Relaxed structures: Hg3SeTe2

Films of Hg3SeTe2 with (100) faces were cut to different thicknesses. Each has the bulk's composition, and bare surfaces. Indices refer to the conventional cell of the ordered crystal (I-4m2). On the cubic axes of the simpler crystal in which Se and Te aren't told apart, (100) is of the type {110}. The in-plane lattice was held at the bulk's, and all atoms relaxed.

The (100) surface of Hg3SeTe2 (I-4m2), 4.5 Å film, relaxed in r2SCAN (VASP):
12
Lattice="19.2306 0 0 0 4.5757 0 0 0 15.2597" pbc="T T F"
Te 10.933 0 6.07
Te 17.478 0 6.079
Se 4.558 0 6.6
Hg 16.226 2.288 7.074
Hg 9.81 2.288 7.228
Hg 3.494 2.288 7.486
Hg 13.11 0 7.773
Hg 0.195 0 8.032
Hg 6.611 0 8.186
Se 14.173 2.288 8.66
Te 1.317 2.288 9.19
Te 7.863 2.288 9.181

The (100) surface of Hg3SeTe2 (I-4m2), 6.8 Å film, relaxed in r2SCAN (VASP):
18
Lattice="19.2306 0 0 0 4.5757 0 0 0 17.5195" pbc="T T F"
Te 11.351 0 6.216
Te 17.513 0 6.255
Se 4.791 0 6.405
Hg 3.579 2.288 6.983
Hg 9.954 2.288 6.951
Hg 16.143 2.288 7.019
Hg 6.053 0 8.76
Hg 12.558 0 8.76
Hg 18.837 0 8.76
Te 1.403 2.288 8.76
Te 7.823 2.288 8.76
Se 14.162 2.288 8.76
Hg 3.579 2.288 10.537
Hg 16.143 2.288 10.5
Hg 9.954 2.288 10.569
Se 4.791 0 11.114
Te 11.351 0 11.303
Te 17.513 0 11.264

The (100) surface of Hg3SeTe2 (I-4m2), 9.0 Å film, relaxed in r2SCAN (VASP):
24
Lattice="19.2306 0 0 0 4.5757 0 0 0 19.7792" pbc="T T F"
Se 4.729 0 6.222
Te 11.283 0 6.245
Te 17.185 0 6.168
Hg 3.624 2.288 7.023
Hg 9.988 2.288 7.206
Hg 16.05 2.288 7.31
Hg 19.214 0 8.04
Hg 6.448 0 8.188
Hg 12.927 0 8.478
Te 1.462 2.288 8.769
Te 7.872 2.288 8.984
Se 14.217 2.288 9.16
Se 4.602 0 10.619
Te 17.488 0 10.795
Te 11.078 0 11.011
Hg 3.312 2.288 11.301
Hg 16.064 2.288 11.591
Hg 9.598 2.288 11.739
Hg 6.434 0 12.47
Hg 0.372 0 12.573
Hg 13.239 0 12.756
Te 1.668 2.288 13.534
Te 7.569 2.288 13.611
Se 14.345 2.288 13.557

The (100) surface of Hg3SeTe2 (I-4m2), 9.0 Å film, relaxed in PBEsol (Quantum ESPRESSO):
24
Lattice="19.0788 0 0 0 4.5392 0 0 0 19.7792" pbc="T T F"
Te 17.107 0 6.207
Se 4.749 0 6.282
Te 11.226 0 6.271
Hg 3.631 2.27 7.016
Hg 9.918 2.27 7.192
Hg 15.934 2.27 7.296
Hg 18.982 0 8.234
Hg 6.303 0 8.376
Hg 12.738 0 8.596
Te 1.481 2.27 8.766
Te 7.834 2.27 8.993
Se 14.108 2.27 9.129
Se 4.569 0 10.651
Te 17.374 0 10.786
Te 11.02 0 11.014
Hg 3.199 2.27 11.183
Hg 15.842 2.27 11.404
Hg 9.443 2.27 11.546
Hg 6.395 0 12.483
Hg 0.378 0 12.588
Hg 13.17 0 12.763
Te 1.687 2.27 13.508
Se 14.288 2.27 13.498
Te 7.568 2.27 13.573
